Pt3Cu2Ge (Cmmm)

Pt3Cu2Ge was modelled from Ni3Cu2Ge (Cmmm) by replacing Ni by Pt.

Method
The DFT code relaxed the cell in PBEsol, with the DFT code's soft PAW datasets, plane waves to 420 eV, Gaussian smearing of 0.1 eV. A copy was also relaxed with the hybrid HSE06, the machine-learned potential MACE-MPA-0 and the hybrid HSEsol.

Computing times, on virtual CPUs of a shared Intel Xeon server
Method | k-points | One run
PBEsol | 11×11×11 | 2.2 min on 1 CPU
r2SCAN | 11×11×11 | 80 s on 1 CPU
HSEsol | 9×9×9 | 60 s on 8 CPUs
HSE06 | 9×9×9 | 56 s on 8 CPUs
MACE-MPA-0 | n/a | under 1 s on 1 CPU
One run is the wall time to compute the 6-atom cell from scratch, at fixed geometry with those k-points, plus any analysis of its bands, orbitals and charges, which differs between methods.

HSE06 tends to make a metal's bands too wide and its moments too large, so a GGA is often nearer to measurement. HSEsol tends to make a metal's bands too wide and its moments too large, so a GGA is often nearer to measurement. HSEsol is HSE06's screened hybrid on PBEsol in place of PBE. The density of states is a broadened average over interpolated bands, and can be 20% or more from the value at the Fermi level itself.

Structure
The crystal is orthorhombic, Cmmm (No. 65), with a = 3.970 Å, b = 11.735 Å, c = 3.531 Å. Its sites are Pt 2a (0, 0, 0), 4i (0, 0.3357, 0); Cu 4j (0, 0.1735, 1/2); Ge 2c (0, 1/2, 1/2).

Properties
Property | Method and value
Formation energy (eV/atom) | PBEsol gives −0.286, HSE06 gives −0.393, MACE-MPA-0 gives −0.267
Volume per atom (Å³) | PBEsol gives 13.71, HSE06 gives 13.93, MACE-MPA-0 gives 14.21, HSEsol gives 13.55
Bulk modulus (GPa) | PBEsol gives 219, HSE06 gives 201, MACE-MPA-0 gives 184
Density of states at E_F (states/eV per atom) | PBEsol gives 0.31, HSE06 gives 0.24, HSEsol gives 0.24
Shear modulus (GPa) | PBEsol gives 66, HSE06 gives 62, MACE-MPA-0 gives 53
Debye temperature from elasticity (K) | PBEsol gives 285, HSE06 gives 278, MACE-MPA-0 gives 259
Highest phonon at Γ (cm⁻¹) | PBEsol gives 219, HSE06 gives 211, MACE-MPA-0 gives 197, HSEsol gives 222

It has no band gap in PBEsol. It has none in HSEsol or HSE06 either.

Stability
At 0 K, PBEsol finds no imaginary vibration at the zone centre.